Crystal record: BaMnO2 (P3121)

This crystal was built from BaZnO2 (P3121) by replacing Zn by Mn.

Method
VASP relaxed the cell in HSE06, with PBE PAW potentials (O, Mn_pv, Ba_sv_GW), a 520 eV cutoff, Gaussian smearing of 0.02 eV, 25% exact exchange screened at 0.2 1/Å, and energies, forces and stresses corrected to twice the k-points along each axis by r2SCAN's change. A copy was also relaxed with r2SCAN (VASP) and the machine-learned potential SevenNet-0.

Computing times, on virtual CPUs of a shared Intel Xeon server
Method | k-points | One run
HSE06 (VASP) | 2×2×2 | not given
r2SCAN (VASP) | 5×5×4 | not given
TM (VASP) | 5×5×4 | not given
SevenNet-0 | n/a | under 1 s on 1 CPU
PBEsol+DMFT (w2dynamics) | 6×6×6 | 8.9 min on 8 CPUs
One run is the wall time to compute the 12-atom cell from scratch, at fixed geometry with those k-points, plus any analysis of its bands, orbitals and charges, which differs between methods. Semilocal runs correct the energies, forces and stresses of HSE06 (VASP) for a coarse k-mesh, and a single run's time leaves them out. DMFT's k-points and times are for primitive cells, which can have fewer atoms, and one run covers its bands and all the iterations of its loop.

The formation energy's elemental references include antiferromagnetic fcc Mn. The HSE06 k-mesh is coarse, which can put its gap about 0.1 eV off. The spins were started parallel, and another order may lie lower.

Structure
The crystal is trigonal (P3121). Its primitive cell in extended XYZ format, in Å:
12
Lattice="5.9574 0 0 -2.9787 5.1592 0 0 0 6.9127" pbc="T T T"
O -1.375 3.525 6.602
O 0.614 2.206 1.994
O 0.761 4.588 4.298
O 3.74 0.572 0.311
O 1.604 1.635 4.919
O 3.592 2.953 2.615
Mn 2.382 0 5.761
Mn -1.191 2.063 1.152
Mn 1.788 3.097 3.456
Ba 2.063 0 2.304
Ba -1.032 1.787 4.608
Ba 1.947 3.372 0

Stability
At 0 K, SevenNet-0 finds no imaginary vibration in a supercell of 48 atoms.

Properties
Band gap (eV): HSE06 gives 1.89, r2SCAN gives 0.21
Formation energy (eV/atom): HSE06 gives −2.319, r2SCAN gives −2.436
Spin moment per atom (μB): HSE06 gives 1.25, r2SCAN gives 1.25
Volume per atom (Å³): HSE06 gives 17.71, r2SCAN gives 17.29, SevenNet-0 gives 18.60
Bulk modulus (GPa): SevenNet-0 gives 66

Dynamical mean-field theory (PBEsol+DMFT in w2dynamics; U = 6.8 eV and J = 0.76 eV on Mn d; a static U of 8 eV on O p) describes the paramagnet at 600 K. Such results depend on U and J, and a gap is typically 0.6 eV off. The paramagnet is an insulator, whose gap is set by a wide band with few states. It has a gap of about 2.8 eV and unscreened d moments of up to 4.8 μB.